Relaxed structures: InGaSSe

Biaxial strain was applied to InGaSSe in the (001) plane. Positive strain is tensile. Indices refer to the conventional cell of the ordered crystal (Pmn21). The atoms and the rest of the lattice relaxed, so that the only stress is the imposed one.

InGaSSe (Pmn21), relaxed in r2SCAN (VASP):
{"group": "Pmn2_1", "cell": {"a": 3.865, "b": 4.898, "c": 10.322}, "sites": [["Ga", "2a", 0, 0.1162, 0.8788], ["In", "2a", 0, 0.3361, 0.1141], ["S", "2a", 0, 0.162, 0.347], ["Se", "2a", 0, 0.3063, 0.6601]]}

InGaSSe (Pmn21), -2% biaxial strain in the (001) plane, relaxed in r2SCAN (VASP):
{"group": "Pmn2_1", "cell": {"a": 3.787, "b": 4.797, "c": 10.39}, "sites": [["Ga", "2a", 0, 0.1088, 0.8793], ["In", "2a", 0, 0.336, 0.1125], ["S", "2a", 0, 0.181, 0.3485], ["Se", "2a", 0, 0.2915, 0.6598]]}

InGaSSe (Pmn21), -2% biaxial strain in the (001) plane, relaxed in PBEsol (GPAW) (doubtful: it relaxed to a cell whose proportions differ from the given one's by over 8%):
{"group": "Pmn2_1", "cell": {"a": 3.788, "b": 4.411, "c": 10.466}, "sites": [["Ga", "2a", 0, 0.1024, 0.8796], ["In", "2a", 0, 0.3255, 0.1127], ["S", "2a", 0, 0.225, 0.3536], ["Se", "2a", 0, 0.2578, 0.6541]]}

InGaSSe (Pmn21), -2% biaxial strain in the (001) plane, relaxed in LDA (CP2K) (doubtful: it relaxed to a cell whose proportions differ from the given one's by over 8%):
{"group": "Pmn2_1", "cell": {"a": 3.754, "b": 4.374, "c": 10.403}, "sites": [["Ga", "2a", 0, 0.1021, 0.8787], ["In", "2a", 0, 0.3203, 0.1125], ["S", "2a", 0, 0.2226, 0.3545], ["Se", "2a", 0, 0.2589, 0.6544]]}

InGaSSe (Pmn21), -1% biaxial strain in the (001) plane, relaxed in r2SCAN (VASP):
{"group": "Pmn2_1", "cell": {"a": 3.826, "b": 4.846, "c": 10.358}, "sites": [["Ga", "2a", 0, 0.1136, 0.879], ["In", "2a", 0, 0.336, 0.1134], ["S", "2a", 0, 0.1708, 0.3477], ["Se", "2a", 0, 0.299, 0.6599]]}

InGaSSe (Pmn21), -1% biaxial strain in the (001) plane, relaxed in PBEsol (GPAW) (doubtful: it relaxed to a cell whose proportions differ from the given one's by over 8%):
{"group": "Pmn2_1", "cell": {"a": 3.827, "b": 4.456, "c": 10.42}, "sites": [["Ga", "2a", 0, 0.1032, 0.8797], ["In", "2a", 0, 0.3301, 0.1131], ["S", "2a", 0, 0.2175, 0.3532], ["Se", "2a", 0, 0.2623, 0.6541]]}

InGaSSe (Pmn21), -1% biaxial strain in the (001) plane, relaxed in LDA (CP2K) (doubtful: it relaxed to a cell whose proportions differ from the given one's by over 8%):
{"group": "Pmn2_1", "cell": {"a": 3.792, "b": 4.419, "c": 10.355}, "sites": [["Ga", "2a", 0, 0.1034, 0.8788], ["In", "2a", 0, 0.3253, 0.1128], ["S", "2a", 0, 0.2152, 0.3541], ["Se", "2a", 0, 0.2631, 0.6543]]}

InGaSSe (Pmn21), +1% biaxial strain in the (001) plane, relaxed in r2SCAN (VASP):
{"group": "Pmn2_1", "cell": {"a": 3.903, "b": 4.944, "c": 10.293}, "sites": [["Ga", "2a", 0, 0.1213, 0.8784], ["In", "2a", 0, 0.3351, 0.1152], ["S", "2a", 0, 0.1518, 0.3462], ["Se", "2a", 0, 0.3141, 0.6603]]}

InGaSSe (Pmn21), +1% biaxial strain in the (001) plane, relaxed in PBEsol (GPAW) (doubtful: it relaxed to a cell whose proportions differ from the given one's by over 8%):
{"group": "Pmn2_1", "cell": {"a": 3.904, "b": 4.546, "c": 10.34}, "sites": [["Ga", "2a", 0, 0.1066, 0.8797], ["In", "2a", 0, 0.3364, 0.114], ["S", "2a", 0, 0.2012, 0.3521], ["Se", "2a", 0, 0.273, 0.6542]]}

InGaSSe (Pmn21), +1% biaxial strain in the (001) plane, relaxed in LDA (CP2K) (doubtful: it relaxed to a cell whose proportions differ from the given one's by over 8%):
{"group": "Pmn2_1", "cell": {"a": 3.869, "b": 4.508, "c": 10.269}, "sites": [["Ga", "2a", 0, 0.1062, 0.8789], ["In", "2a", 0, 0.3332, 0.1136], ["S", "2a", 0, 0.2, 0.3531], ["Se", "2a", 0, 0.2726, 0.6543]]}

InGaSSe (Pmn21), +2% biaxial strain in the (001) plane, relaxed in r2SCAN (VASP):
{"group": "Pmn2_1", "cell": {"a": 3.942, "b": 4.993, "c": 10.26}, "sites": [["Ga", "2a", 0, 0.1245, 0.878], ["In", "2a", 0, 0.3342, 0.1161], ["S", "2a", 0, 0.1427, 0.3454], ["Se", "2a", 0, 0.3219, 0.6606]]}

InGaSSe (Pmn21), +2% biaxial strain in the (001) plane, relaxed in PBEsol (GPAW) (doubtful: it relaxed to a cell whose proportions differ from the given one's by over 8%):
{"group": "Pmn2_1", "cell": {"a": 3.943, "b": 4.591, "c": 10.305}, "sites": [["Ga", "2a", 0, 0.109, 0.8796], ["In", "2a", 0, 0.3381, 0.1146], ["S", "2a", 0, 0.1926, 0.3515], ["Se", "2a", 0, 0.2791, 0.6543]]}

InGaSSe (Pmn21), +2% biaxial strain in the (001) plane, relaxed in LDA (CP2K) (doubtful: it relaxed to a cell whose proportions differ from the given one's by over 8%):
{"group": "Pmn2_1", "cell": {"a": 3.907, "b": 4.553, "c": 10.231}, "sites": [["Ga", "2a", 0, 0.1084, 0.8789], ["In", "2a", 0, 0.3354, 0.1142], ["S", "2a", 0, 0.1918, 0.3526], ["Se", "2a", 0, 0.2784, 0.6544]]}

InGaSSe (Pmn21), +2% biaxial strain in the (001) plane, other dimensions held, relaxed in r2SCAN (VASP):
{"group": "Pmn2_1", "cell": {"a": 3.942, "b": 4.993, "c": 10.323}, "sites": [["Ga", "2a", 0, 0.1256, 0.8779], ["In", "2a", 0, 0.3327, 0.1161], ["S", "2a", 0, 0.1416, 0.3449], ["Se", "2a", 0, 0.3233, 0.6612]]}

InGaSSe (Pmn21), +2% biaxial strain in the (001) plane, other dimensions held, relaxed in PBEsol (GPAW) (doubtful: it relaxed to a cell whose proportions differ from the given one's by over 8%):
{"group": "Pmn2_1", "cell": {"a": 3.943, "b": 4.591, "c": 10.378}, "sites": [["Ga", "2a", 0, 0.1106, 0.8795], ["In", "2a", 0, 0.3358, 0.1146], ["S", "2a", 0, 0.1908, 0.3509], ["Se", "2a", 0, 0.2811, 0.655]]}

InGaSSe (Pmn21), +2% biaxial strain in the (001) plane, other dimensions held, relaxed in LDA (CP2K) (doubtful: it relaxed to a cell whose proportions differ from the given one's by over 8%):
{"group": "Pmn2_1", "cell": {"a": 3.907, "b": 4.553, "c": 10.31}, "sites": [["Ga", "2a", 0, 0.1102, 0.8788], ["In", "2a", 0, 0.3331, 0.1143], ["S", "2a", 0, 0.19, 0.3519], ["Se", "2a", 0, 0.2803, 0.6551]]}
